Relaxed structures from a DFT study of As on O's site in HfO2 (P21/c)

They can include metastable forms and reference structures, such as a clean host or a free molecule. Learned potentials proposed many of the starting structures, and made any amorphous part.

A periodic cell (AsHf48O95, charge +3), relaxed in r2SCAN:
144
Lattice="-4.249 10.3634 -5.2171 -4.249 -10.3634 -5.2171 -6.8419 0 10.4537" pbc="T T T"
Hf -7.545 0.199 -9.059
O -8.86 1.376 -7.859
O -8.376 -1.104 -7.421
O -6.862 -4.307 -7.006
Hf -10.349 -0.222 -6.641
Hf -8.104 -2.951 -6.227
As -7.312 -0.107 -6.215
Hf -8.161 2.592 -6.185
O -6.306 3.352 -6.105
O -6.297 -6.901 -5.996
O -6.304 -1.618 -6.03
O -4.488 1.235 -5.36
O -4.464 -9.116 -5.336
O -4.504 -3.91 -5.322
O -9.693 1.293 -5.296
O -4.5 6.426 -5.333
O -9.248 -1.363 -5.019
O -7.267 -3.469 -4.42
O -7.36 1.862 -4.331
Hf -5.649 7.92 -4.236
Hf -5.553 -7.54 -4.122
Hf -10.76 -2.389 -4.055
Hf -5.525 -2.384 -4.084
Hf -5.573 2.817 -4.127
Hf -8.484 -4.988 -3.675
Hf -3.343 -4.968 -3.68
Hf -8.493 0.206 -3.694
Hf -3.336 0.234 -3.694
Hf -8.491 5.418 -3.657
Hf -3.35 5.4 -3.695
O -6.735 -0.853 -3.456
O -6.722 4.38 -3.462
O -6.764 -6.062 -3.407
O -11.892 -0.87 -3.37
O -10.045 -3.846 -2.704
O -4.935 -3.821 -2.714
O -10.058 1.337 -2.699
O -4.916 1.36 -2.737
O -4.907 6.651 -2.704
O -4.482 -6.446 -2.465
O -9.565 -1.315 -2.46
O -4.44 -1.326 -2.516
O -9.547 3.855 -2.496
O -4.442 3.882 -2.488
O -7.744 -4.288 -1.815
O -2.629 -4.34 -1.779
O -12.862 0.871 -1.763
O -7.729 0.854 -1.808
O -2.609 0.876 -1.814
O -7.729 6.065 -1.805
Hf -6.075 -5.361 -1.516
Hf -11.128 -0.201 -1.494
Hf -6.004 -0.195 -1.528
Hf -6.044 4.938 -1.531
Hf -8.899 -2.777 -1.073
Hf -3.828 -2.813 -1.107
Hf -8.896 2.375 -1.103
Hf -3.77 2.387 -1.077
Hf -8.935 7.551 -1.068
O -7.195 -6.896 -0.785
O -12.311 -1.715 -0.775
O -7.157 -1.715 -0.815
O -2.089 -1.732 -0.842
O -7.168 3.452 -0.82
O -7.238 8.651 -0.768
O -10.467 -3.911 -0.101
O -5.375 -3.924 -0.108
O -5.315 1.25 -0.111
O -10.442 1.27 -0.107
O -10.49 6.43 -0.095
O -5.372 6.371 -0.097
O -9.985 -6.428 0.128
O -4.911 -6.407 0.135
O -4.835 -1.257 0.117
O -9.978 -1.245 0.113
O -9.964 3.925 0.114
O -4.855 3.899 0.124
O -8.195 -8.643 0.83
O -13.274 -3.453 0.831
O -8.155 -3.443 0.818
O -3.087 -3.445 0.787
O -8.117 1.729 0.784
O -2.977 1.683 0.815
O -8.187 6.88 0.808
O -13.236 1.724 0.86
Hf -6.501 -7.574 1.13
Hf -11.533 -2.402 1.072
Hf -6.424 -2.372 1.085
Hf -11.522 2.826 1.078
Hf -6.413 2.81 1.095
Hf -9.327 -4.958 1.531
Hf -9.243 0.225 1.467
Hf -4.194 0.212 1.525
Hf -9.331 5.383 1.537
O -7.624 -6.046 1.822
O -12.63 -0.821 1.841
O -7.558 -0.84 1.788
O -12.718 4.319 1.805
O -7.604 4.304 1.813
O -2.334 -0.863 1.872
O -10.905 -3.858 2.517
O -5.801 -3.839 2.512
O -10.856 1.322 2.485
O -5.751 1.333 2.493
O -10.903 6.499 2.52
O -10.419 -6.517 2.744
O -10.267 -1.405 2.684
O -5.269 -1.328 2.731
O -10.415 3.832 2.73
O -5.294 3.856 2.735
O -10.43 9.021 2.763
O -8.588 -4.347 3.434
O -8.607 0.843 3.426
O -3.461 0.889 3.419
O -8.585 6.048 3.43
Hf -11.599 -0.227 3.611
Hf -11.97 -5.396 3.715
Hf -6.862 -5.401 3.71
Hf -6.858 -0.22 3.709
Hf -11.984 4.956 3.692
Hf -6.863 4.976 3.701
Hf -9.757 -7.966 4.136
Hf -4.672 2.39 4.149
Hf -9.755 7.537 4.143
Hf -9.704 -2.863 4.162
Hf -9.725 2.408 4.156
O -8.034 -6.911 4.428
O -8.017 -1.744 4.417
O -8.033 3.465 4.426
O -6.235 1.261 5.107
O -10.806 -1.275 5.316
O -10.864 3.93 5.338
O -10.835 -6.438 5.37
O -5.737 -1.256 5.357
O -10.868 9.086 5.393
O -9.03 1.746 6.041
O -9.02 -3.462 6.058
Hf -7.293 -2.379 6.33
Hf -7.3 2.815 6.324
Hf -5.106 0.21 6.769
O -8.474 -0.856 7.022
O -8.487 4.322 7.044
O -6.664 1.337 7.728
Hf -7.749 -0.209 8.905

A periodic cell (AsHf48O95, atomic moments summing to 0.7 μB), relaxed in r2SCAN:
144
Lattice="-4.249 10.3634 -5.2171 -4.249 -10.3634 -5.2171 -6.8419 0 10.4537" pbc="T T T"
Hf -7.595 0.178 -8.94
O -8.68 -1.375 -7.729
O -6.91 -4.432 -6.997
Hf -10.232 -0.199 -6.722
Hf -7.984 -2.85 -6.315
O -6.094 -2.027 -6.154
As -7.118 0.368 -6.197
Hf -8.254 2.594 -6.229
O -6.369 3.414 -6.044
O -4.486 -9.131 -5.334
O -4.441 -3.995 -5.312
O -4.41 1.236 -5.331
O -9.761 1.33 -5.298
O -4.497 6.426 -5.335
O -9.182 -1.295 -5.093
O -7.302 -3.447 -4.403
Hf -5.562 -2.408 -4.157
O -7.483 2.011 -4.163
Hf -5.599 -7.55 -4.139
Hf -10.701 -2.366 -4.125
Hf -5.628 2.812 -4.117
Hf -5.577 7.981 -4.126
Hf -8.497 -4.96 -3.708
Hf -3.351 -4.977 -3.687
Hf -8.434 0.224 -3.745
Hf -3.333 0.222 -3.682
Hf -8.464 5.439 -3.666
Hf -3.363 5.366 -3.701
O -6.7 4.426 -3.452
O -6.778 -6.033 -3.427
O -11.874 -0.867 -3.396
O -6.734 -0.898 -3.425
O -4.914 -8.973 -2.738
O -10.06 -3.846 -2.722
O -4.929 -3.83 -2.726
O -10.056 1.327 -2.697
O -4.939 1.324 -2.742
O -4.907 6.512 -2.724
O -4.5 -6.439 -2.496
O -9.552 -1.333 -2.5
O -4.417 -1.331 -2.504
O -9.547 3.847 -2.476
O -4.455 3.821 -2.507
O -7.765 -4.287 -1.814
O -2.624 -4.329 -1.784
O -7.739 0.811 -1.785
O -12.848 0.851 -1.759
O -2.615 0.857 -1.801
O -7.73 6.054 -1.781
Hf -6.081 -5.332 -1.526
Hf -11.111 -0.218 -1.516
Hf -6.008 -0.233 -1.53
Hf -6.001 4.974 -1.528
Hf -8.92 -2.78 -1.08
Hf -3.787 -2.792 -1.09
Hf -8.882 2.351 -1.108
Hf -3.797 2.363 -1.093
Hf -8.901 7.565 -1.066
O -7.202 -6.879 -0.796
O -12.291 -1.746 -0.79
O -7.181 -1.735 -0.802
O -2.054 -1.73 -0.808
O -7.167 3.445 -0.836
O -2.059 3.418 -0.825
O -7.202 8.662 -0.805
O -10.473 -3.921 -0.106
O -5.364 -3.889 -0.12
O -5.356 1.249 -0.122
O -10.457 1.256 -0.1
O -10.468 6.426 -0.097
O -5.348 6.424 -0.119
O -9.978 -6.431 0.123
O -9.98 -1.25 0.103
O -4.866 -1.249 0.114
O -9.976 3.912 0.133
O -4.867 3.919 0.107
O -4.958 -6.349 0.153
O -8.204 -8.617 0.844
O -8.161 -3.461 0.817
O -3.069 -3.414 0.823
O -8.14 1.726 0.8
O -3.057 1.724 0.805
O -8.168 6.899 0.818
O -13.286 -3.458 0.851
O -13.278 1.713 0.893
Hf -6.479 -7.57 1.136
Hf -11.555 -2.393 1.094
Hf -6.436 -2.377 1.085
Hf -11.542 2.789 1.108
Hf -6.426 2.805 1.078
Hf -9.331 -4.971 1.532
Hf -9.285 0.212 1.492
Hf -4.212 0.212 1.534
Hf -9.33 5.387 1.533
O -7.629 -6.051 1.838
O -7.579 -0.851 1.792
O -12.654 -0.827 1.826
O -2.473 -0.847 1.809
O -12.726 4.3 1.826
O -7.608 4.306 1.802
O -10.911 -3.895 2.514
O -5.793 -3.844 2.51
O -10.87 1.284 2.511
O -5.784 1.337 2.495
O -10.901 6.493 2.515
O -10.409 -6.544 2.747
O -10.277 -1.449 2.672
O -5.295 -1.336 2.732
O -10.421 3.817 2.739
O -5.3 3.848 2.723
O -10.412 9.009 2.749
O -8.577 -4.353 3.436
O -8.596 0.837 3.429
O -3.471 0.874 3.423
O -8.594 6.027 3.437
Hf -11.981 -5.427 3.707
Hf -6.853 -5.422 3.721
Hf -11.673 -0.312 3.717
Hf -6.864 -0.228 3.707
Hf -11.997 4.944 3.713
Hf -6.861 4.965 3.697
Hf -4.648 2.373 4.136
Hf -9.768 -8.001 4.166
Hf -9.718 -2.884 4.157
Hf -9.732 2.379 4.159
Hf -9.76 7.535 4.151
O -8.041 -6.929 4.447
O -8.018 -1.756 4.417
O -8.025 3.451 4.419
O -6.222 1.249 5.105
O -10.875 3.912 5.335
O -10.845 -6.476 5.365
O -10.759 -1.29 5.351
O -5.731 -1.258 5.354
O -10.833 9.096 5.355
O -8.995 -3.482 6.057
O -8.99 1.724 6.052
Hf -7.291 -2.387 6.324
Hf -7.28 2.799 6.319
Hf -5.088 0.21 6.764
O -8.459 -0.871 7.033
O -8.467 4.305 7.017
O -6.649 1.321 7.731
Hf -7.73 -0.226 8.925

A periodic cell (AsHf48O95, charge +2, atomic moments summing to 0.7 μB), relaxed in r2SCAN:
144
Lattice="-4.249 10.3634 -5.2171 -4.249 -10.3634 -5.2171 -6.8419 0 10.4537" pbc="T T T"
Hf -7.705 0.118 -9.003
O -9.105 1.299 -7.877
O -8.656 -1.316 -7.721
As -6.165 2.146 -7.43
O -6.85 -4.288 -7.038
Hf -10.292 -0.243 -6.734
Hf -8.016 -2.795 -6.304
Hf -8.382 2.477 -6.183
O -6.327 -1.609 -6.006
O -6.427 3.469 -6.031
O -4.483 1.251 -5.379
O -4.476 6.445 -5.357
O -4.49 -9.118 -5.324
O -4.484 -3.922 -5.337
O -9.732 1.236 -5.281
O -9.114 -1.249 -5.11
O -7.302 1.644 -4.56
O -7.272 -3.444 -4.435
O -7.296 6.898 -4.418
Hf -5.591 -7.526 -4.127
Hf -10.689 -2.361 -4.123
Hf -5.57 -2.355 -4.127
Hf -5.578 2.791 -4.113
Hf -5.602 7.962 -4.149
Hf -8.48 -4.938 -3.711
Hf -3.347 -4.941 -3.702
Hf -8.474 0.203 -3.683
Hf -3.333 0.232 -3.696
Hf -8.472 5.419 -3.663
Hf -3.353 5.396 -3.708
O -6.772 -6.025 -3.423
O -11.864 -0.856 -3.397
O -6.759 -0.884 -3.391
O -6.774 4.27 -3.426
O -10.041 -3.827 -2.722
O -4.928 -3.817 -2.719
O -10.03 1.347 -2.711
O -4.922 1.346 -2.748
O -4.919 6.523 -2.741
O -4.514 -6.478 -2.474
O -9.551 -1.315 -2.485
O -4.429 -1.313 -2.504
O -9.565 3.861 -2.475
O -4.437 3.853 -2.507
O -7.747 -4.27 -1.817
O -2.612 -4.326 -1.795
O -12.844 0.885 -1.778
O -7.687 0.914 -1.849
O -2.61 0.886 -1.817
O -7.71 6.06 -1.808
Hf -6.07 -5.333 -1.528
Hf -11.119 -0.188 -1.513
Hf -6 -0.214 -1.523
Hf -5.992 4.974 -1.526
Hf -8.913 -2.774 -1.068
Hf -3.793 -2.799 -1.098
Hf -8.869 2.394 -1.101
Hf -3.778 2.387 -1.084
Hf -8.902 7.554 -1.075
O -7.168 -6.905 -0.799
O -12.315 -1.673 -0.755
O -7.194 -1.688 -0.784
O -2.069 -1.726 -0.821
O -7.158 3.483 -0.805
O -2.058 3.473 -0.791
O -7.182 8.631 -0.799
O -10.484 -3.891 -0.1
O -5.354 -3.913 -0.113
O -10.428 1.284 -0.135
O -5.327 1.265 -0.125
O -10.466 6.446 -0.094
O -5.339 6.454 -0.127
O -9.979 -6.414 0.126
O -4.859 -1.255 0.11
O -9.992 -1.241 0.124
O -9.934 3.949 0.113
O -4.852 3.94 0.108
O -4.938 -6.405 0.174
O -8.198 -8.616 0.835
O -8.153 -3.455 0.811
O -13.279 -3.437 0.824
O -8.101 1.72 0.775
O -3.021 1.72 0.808
O -8.143 6.911 0.811
O -13.248 1.647 0.858
Hf -11.565 -2.362 1.099
Hf -6.42 -2.38 1.089
Hf -11.455 2.818 1.069
Hf -6.41 2.823 1.085
Hf -6.523 -7.544 1.158
Hf -9.345 -4.941 1.533
Hf -9.225 0.207 1.482
Hf -4.214 0.218 1.519
Hf -9.296 5.405 1.527
O -12.656 4.459 1.716
O -7.642 -6.031 1.837
O -7.554 -0.884 1.828
O -2.478 -0.869 1.799
O -7.588 4.319 1.811
O -12.766 -0.817 1.917
O -10.69 1.248 2.445
O -10.907 -3.847 2.504
O -5.789 -3.847 2.511
O -5.761 1.343 2.491
O -10.883 6.522 2.512
O -10.418 -6.514 2.748
O -10.366 -1.38 2.727
O -5.255 -1.339 2.728
O -10.363 3.857 2.718
O -5.283 3.865 2.729
O -10.416 9.033 2.736
O -8.59 -4.33 3.442
O -8.508 0.869 3.43
O -3.47 0.874 3.418
O -8.568 6.069 3.423
Hf -11.983 -5.385 3.707
Hf -6.865 -5.392 3.722
Hf -11.792 -0.316 3.719
Hf -6.826 -0.221 3.713
Hf -11.937 5.031 3.654
Hf -6.849 4.982 3.7
Hf -9.768 -7.97 4.145
Hf -9.696 2.368 4.113
Hf -4.651 2.384 4.132
Hf -9.738 7.558 4.131
Hf -9.717 -2.839 4.158
O -8.028 -6.926 4.433
O -8.016 -1.731 4.421
O -8.031 3.482 4.424
O -6.213 1.266 5.115
O -10.804 -1.265 5.347
O -5.714 -1.252 5.347
O -10.923 3.917 5.319
O -10.865 9.094 5.319
O -10.833 -6.449 5.377
O -9.024 1.741 6.024
O -9.033 -3.412 6.059
Hf -7.29 -2.364 6.309
Hf -7.292 2.817 6.314
Hf -5.092 0.219 6.761
O -8.466 -0.847 7.022
O -8.486 4.315 7.034
O -6.657 1.346 7.733
Hf -7.75 -0.213 8.898

A periodic cell (AsHf48O95, charge +5), relaxed in r2SCAN:
144
Lattice="-4.249 10.3634 -5.2171 -4.249 -10.3634 -5.2171 -6.8419 0 10.4537" pbc="T T T"
Hf -7.625 0.115 -9.04
O -8.618 -1.379 -7.751
O -8.842 1.286 -7.772
O -6.855 -4.343 -7.019
Hf -10.252 -0.15 -6.778
Hf -8.054 -2.925 -6.373
Hf -8.207 2.602 -6.196
O -6.237 -1.777 -6.07
O -6.341 3.311 -6.067
O -6.293 -6.897 -5.999
As -6.997 -0.179 -5.438
O -4.51 -9.122 -5.298
O -4.475 -3.938 -5.306
O -8.667 -0.923 -5.257
O -4.501 1.198 -5.343
O -4.496 6.417 -5.326
O -9.724 1.344 -5.224
O -7.275 -3.408 -4.419
O -7.354 1.622 -4.439
O -7.313 6.933 -4.381
Hf -5.579 -7.523 -4.142
Hf -5.469 -2.516 -4.124
Hf -10.812 -2.434 -4.054
Hf -5.554 2.805 -4.114
Hf -5.586 7.967 -4.14
O -6.66 -0.704 -3.762
Hf -3.317 -4.993 -3.669
Hf -8.471 -4.931 -3.684
Hf -3.337 0.213 -3.69
Hf -3.346 5.368 -3.709
Hf -8.481 5.441 -3.639
O -6.762 -6.015 -3.421
O -11.866 -0.84 -3.351
Hf -8.763 0.362 -3.448
O -6.78 4.271 -3.422
O -4.901 -3.864 -2.702
O -10.049 -3.823 -2.684
O -4.942 1.341 -2.728
O -4.928 6.48 -2.724
O -10.182 1.441 -2.592
O -4.505 -6.493 -2.486
O -9.56 -1.286 -2.53
O -4.526 -1.344 -2.514
O -4.443 3.84 -2.502
O -9.559 3.894 -2.471
O -7.738 -4.258 -1.814
O -7.742 0.918 -1.809
O -2.639 0.861 -1.804
O -7.7 6.097 -1.781
O -2.636 -4.369 -1.747
O -12.906 0.849 -1.719
Hf -6.073 -5.334 -1.523
Hf -5.955 -0.141 -1.485
Hf -6.015 4.964 -1.523
Hf -11.214 -0.196 -1.427
Hf -8.896 -2.763 -1.061
Hf -3.786 -2.803 -1.068
Hf -3.761 2.398 -1.079
Hf -8.895 7.59 -1.073
Hf -8.921 2.475 -1.005
O -7.17 -1.664 -0.893
O -7.208 -6.855 -0.78
O -2.076 -1.735 -0.806
O -7.183 3.497 -0.779
O -12.349 -1.705 -0.727
O -7.002 8.673 -0.715
O -10.487 -3.889 -0.082
O -5.365 -3.896 -0.1
O -10.45 1.27 -0.06
O -5.335 1.283 -0.11
O -10.434 6.449 -0.097
O -5.344 6.515 -0.093
O -9.993 -6.412 0.129
O -4.903 -6.382 0.136
O -9.999 -1.24 0.1
O -4.862 -1.217 0.107
O -9.991 3.934 0.146
O -4.864 3.975 0.11
O -8.154 -3.416 0.799
O -3.014 1.738 0.822
O -8.119 1.763 0.82
O -8.218 -8.599 0.855
O -13.294 -3.441 0.856
O -13.28 1.69 0.913
O -8.198 6.934 0.864
Hf -6.555 -7.491 1.118
Hf -11.555 -2.417 1.086
Hf -6.414 -2.364 1.075
Hf -11.566 2.787 1.104
Hf -6.409 2.858 1.113
Hf -9.346 -4.939 1.53
Hf -9.229 0.23 1.469
Hf -4.21 0.241 1.536
Hf -9.356 5.37 1.572
O -7.628 -5.977 1.83
O -7.531 -0.824 1.772
O -2.441 -0.816 1.815
O -12.723 4.297 1.839
O -7.609 4.338 1.825
O -12.697 -0.789 1.954
O -10.907 -3.853 2.529
O -5.782 -3.797 2.528
O -10.861 1.304 2.507
O -5.76 1.361 2.51
O -10.923 6.484 2.527
O -10.407 -6.521 2.744
O -10.249 -1.411 2.671
O -5.238 -1.307 2.745
O -10.417 3.825 2.747
O -5.294 3.881 2.734
O -10.425 9.007 2.727
O -8.585 -4.34 3.435
O -8.611 0.825 3.432
O -3.425 0.929 3.415
O -8.594 6.054 3.448
Hf -11.561 -0.271 3.6
Hf -11.951 -5.406 3.697
Hf -6.869 -5.382 3.728
Hf -6.847 -0.207 3.71
Hf -11.996 4.944 3.716
Hf -6.869 4.98 3.718
Hf -4.674 2.402 4.145
Hf -9.792 7.528 4.143
Hf -9.783 -7.969 4.174
Hf -9.675 -2.86 4.175
Hf -9.716 2.388 4.159
O -8.043 -6.923 4.444
O -7.992 -1.745 4.421
O -8.039 3.457 4.424
O -6.234 1.262 5.114
O -10.779 -1.301 5.315
O -5.693 -1.244 5.345
O -10.895 3.895 5.35
O -10.862 9.091 5.305
O -10.836 -6.443 5.369
O -9.041 1.733 6.047
O -8.997 -3.48 6.066
Hf -7.273 -2.378 6.326
Hf -7.293 2.802 6.325
Hf -5.108 0.222 6.771
O -8.487 -0.879 7.033
O -8.476 4.303 7.041
O -6.674 1.334 7.741
Hf -7.755 -0.219 8.906

A periodic cell (AsHf48O95, charge +4, atomic moments summing to 0.8 μB), relaxed in r2SCAN:
144
Lattice="-4.249 10.3634 -5.2171 -4.249 -10.3634 -5.2171 -6.8419 0 10.4537" pbc="T T T"
Hf -7.624 0.125 -9.03
O -8.858 1.314 -7.817
O -8.621 -1.337 -7.694
O -6.865 -4.321 -7.006
Hf -10.262 -0.228 -6.718
Hf -8.094 -2.886 -6.325
Hf -8.185 2.583 -6.213
O -6.293 -1.733 -6.063
O -6.31 3.304 -6.101
As -6.89 -0.025 -5.48
O -4.416 1.239 -5.351
O -4.499 -9.128 -5.315
O -4.486 -3.928 -5.318
O -9.671 1.296 -5.26
O -4.492 6.425 -5.333
O -9.165 -1.26 -5.072
O -7.286 -3.414 -4.401
O -7.307 1.703 -4.402
O -7.313 6.933 -4.403
Hf -5.566 -7.54 -4.136
Hf -5.491 -2.501 -4.147
Hf -10.743 -2.39 -4.113
Hf -5.531 2.83 -4.121
Hf -5.595 7.966 -4.145
O -6.718 -0.686 -3.797
Hf -8.476 -4.955 -3.694
Hf -3.321 -4.989 -3.678
Hf -3.318 0.227 -3.698
Hf -8.471 5.43 -3.665
Hf -3.344 5.394 -3.697
Hf -8.751 0.255 -3.565
O -6.748 4.303 -3.457
O -6.754 -6.031 -3.428
O -11.862 -0.851 -3.378
O -4.905 -3.858 -2.718
O -10.039 -3.819 -2.71
O -4.934 1.343 -2.742
O -10.149 1.39 -2.651
O -4.933 6.51 -2.724
O -4.489 -6.484 -2.487
O -9.577 -1.297 -2.465
O -4.553 -1.337 -2.541
O -4.428 3.846 -2.505
O -9.547 3.861 -2.499
O -2.627 -4.361 -1.765
O -7.745 -4.287 -1.811
O -7.756 0.858 -1.84
O -2.63 0.857 -1.813
O -7.721 6.05 -1.804
O -12.887 0.853 -1.747
Hf -6.068 -5.349 -1.531
Hf -5.975 -0.135 -1.496
Hf -6.015 4.951 -1.533
Hf -11.188 -0.206 -1.45
Hf -8.897 -2.778 -1.069
Hf -3.792 -2.803 -1.085
Hf -8.9 2.419 -1.062
Hf -3.76 2.393 -1.077
Hf -8.912 7.56 -1.083
O -7.158 -1.693 -0.902
O -7.187 -6.883 -0.793
O -2.078 -1.73 -0.818
O -7.166 3.457 -0.814
O -2.041 3.452 -0.79
O -7.18 8.64 -0.803
O -12.349 -1.696 -0.727
O -10.485 -3.892 -0.088
O -5.359 -3.91 -0.118
O -10.446 1.266 -0.09
O -5.331 1.263 -0.117
O -10.467 6.431 -0.1
O -5.36 6.425 -0.114
O -9.97 -6.415 0.122
O -4.893 -6.405 0.121
O -9.999 -1.242 0.112
O -4.854 -1.232 0.098
O -9.971 3.92 0.121
O -4.853 3.929 0.109
O -8.197 -8.623 0.834
O -8.151 -3.427 0.799
O -8.11 1.744 0.792
O -3.005 1.717 0.813
O -8.175 6.904 0.815
O -13.288 -3.432 0.852
O -13.271 1.69 0.899
Hf -6.53 -7.521 1.109
Hf -11.552 -2.401 1.09
Hf -6.412 -2.372 1.065
Hf -11.55 2.798 1.087
Hf -6.406 2.837 1.098
Hf -9.336 -4.947 1.527
Hf -9.225 0.227 1.453
Hf -4.194 0.22 1.538
Hf -9.328 5.384 1.54
O -7.623 -6.013 1.817
O -7.54 -0.834 1.76
O -2.436 -0.838 1.817
O -12.717 4.303 1.822
O -7.599 4.321 1.811
O -12.688 -0.774 1.965
O -10.908 -3.858 2.526
O -5.79 -3.83 2.501
O -10.846 1.312 2.485
O -5.756 1.348 2.499
O -10.909 6.486 2.516
O -10.409 -6.521 2.744
O -10.241 -1.428 2.664
O -5.269 -1.327 2.724
O -10.409 3.827 2.731
O -5.286 3.869 2.726
O -10.423 9.008 2.733
O -8.579 -4.351 3.43
O -8.609 0.821 3.423
O -3.424 0.903 3.416
O -8.582 6.054 3.434
Hf -11.527 -0.248 3.605
Hf -11.973 -5.404 3.697
Hf -6.856 -5.402 3.713
Hf -6.846 -0.219 3.702
Hf -11.98 4.949 3.7
Hf -6.852 4.988 3.7
Hf -9.691 2.411 4.146
Hf -4.66 2.383 4.133
Hf -9.779 7.526 4.138
Hf -9.774 -7.979 4.162
Hf -9.676 -2.871 4.163
O -8.041 -6.925 4.435
O -8.002 -1.748 4.412
O -8.011 3.467 4.421
O -6.223 1.258 5.104
O -10.783 -1.291 5.308
O -5.719 -1.254 5.344
O -10.866 3.921 5.337
O -10.864 9.09 5.323
O -10.837 -6.443 5.366
O -9.004 1.741 6.047
O -9.004 -3.48 6.056
Hf -7.276 -2.387 6.319
Hf -7.274 2.812 6.325
Hf -5.101 0.212 6.76
O -8.484 -0.884 7.028
O -8.474 4.316 7.037
O -6.664 1.332 7.733
Hf -7.747 -0.223 8.902

A periodic cell (AsHf24O47, charge -1), relaxed in r2SCAN:
72
Lattice="5.9776 -5.1817 -5.2301 5.9776 5.1817 -5.2301 3.3847 0 10.4407" pbc="T T T"
O 8.478 0.878 -7.071
Hf 10.163 -0.24 -6.743
Hf 7.292 -2.811 -6.374
Hf 7.303 2.369 -6.356
O 8.997 -1.719 -6.018
O 10.719 1.251 -5.324
O 6.235 -1.299 -5.07
O 11.319 -1.259 -5.119
O 6.221 3.947 -5.13
O 8.173 -3.705 -4.711
O 8.005 1.746 -4.482
Hf 9.731 -2.473 -4.116
Hf 9.689 2.78 -4.092
Hf 6.862 0.25 -3.723
Hf 11.916 0.164 -3.695
O 8.593 -0.797 -3.494
O 5.299 1.389 -2.769
O 5.325 -3.846 -2.676
O 10.39 1.289 -2.72
O 10.906 -1.364 -2.509
O 5.705 -1.235 -2.469
O 5.812 3.915 -2.496
As 8.288 -3.312 -1.959
O 2.518 0.955 -1.951
O 7.671 1.035 -1.943
O 12.745 0.846 -1.837
Hf 14.453 -0.217 -1.564
Hf 9.218 -0.284 -1.537
Hf 4.153 -0.139 -1.519
Hf 11.573 2.285 -1.083
Hf 6.453 2.42 -1.13
Hf 6.159 -2.627 -0.98
O 2.995 -1.68 -0.808
O 8.159 3.577 -0.776
O 7.698 -1.059 -0.384
O 4.939 1.297 -0.216
O 9.997 1.182 -0.141
O 10.375 -1.363 0.055
O 5.162 -1.204 0.188
O 7.267 1.705 0.718
O 7.049 -3.472 0.789
O 12.324 1.638 0.799
Hf 8.792 -2.434 0.946
Hf 8.919 2.817 1.077
Hf 6.232 0.14 1.413
Hf 11.084 0.157 1.493
Hf 0.903 0.254 1.491
O 12.821 -0.91 1.801
O 7.708 4.286 1.803
O 2.559 -0.917 1.903
O 7.73 -1.094 2.028
O 4.745 1.206 2.349
O 9.517 -3.844 2.438
O 9.563 1.324 2.455
O 4.991 -1.444 2.725
O 10.098 -1.31 2.724
O 10.034 3.859 2.703
O 6.898 0.869 3.362
Hf 3.555 -0.348 3.687
Hf 8.507 -0.282 3.743
Hf 5.627 2.31 4.057
O 7.297 3.469 4.387
O 7.279 -1.732 4.504
O 9.118 -3.911 5.099
O 4.201 1.096 5.111
O 9.14 1.248 5.08
O 4.551 -1.374 5.356
O 6.398 1.687 5.958
Hf 8.01 -2.382 6.332
Hf 8.041 2.822 6.272
Hf 5.169 0.21 6.707
O 6.83 -0.904 7.041
